Monoclinic NbMo3S7Se from first principles

This crystal was modelled from NbW3S7Se (Pm; itself made from WS2 by substitution) by replacing W by Mo.

Method
PBE+D3(BJ): plane-wave DFT (VASP), gave the structure

Computing times, on virtual CPUs of a shared server
Method | k-points | One run
PBE+D3(BJ) (VASP) | 6×9×3 | 4.3 min on 2 CPUs
One run is the wall time to compute the 12-atom cell from scratch, at fixed geometry with those k-points, plus any analysis of its bands, orbitals and charges, which differs between methods.

The density of states is a broadened average over interpolated bands, and can be 20% or more from the value at the Fermi level itself. The orbitals' densities at the program's own Fermi level add up to more than the PBE+D3(BJ) density of states. Two such values in three are over 10% too low, and some by half. The formation energy's elemental references include the S8 molecule.

Structure
data_NbMo3S7Se
_symmetry_space_group_name_H-M 'Pm'
_symmetry_Int_Tables_number 6
_cell_length_a 5.554
_cell_length_b 3.207
_cell_length_c 11.989
_cell_angle_alpha 90
_cell_angle_beta 90.04
_cell_angle_gamma 90
loop_
_atom_site_label
_atom_site_fract_x
_atom_site_fract_y
_atom_site_fract_z
S1 0.8377 0.5 0.883
S2 0.1663 0.5 0.1194
S3 0.8367 0.5 0.6193
S4 0.667 0 0.3749
S5 0.3284 0 0.8805
S6 0.6673 0 0.117
S7 0.3286 0 0.6223
Se1 0.167 0.5 0.3888
Nb1 0.6698 0 0.7514
Mo1 0.164 0.5 0.7512
Mo2 0.8308 0.5 0.2462
Mo3 0.3364 0 0.246

Properties
Property | PBE+D3(BJ)
Formation energy (eV/atom) | −1.003
Volume per atom (Å³) | 17.80
Density of states within 0.4 eV of E_F (states/eV per atom) | 0.24

It has no band gap in PBE+D3(BJ), and the states at the Fermi level are mainly Mo d, Nb d and S p.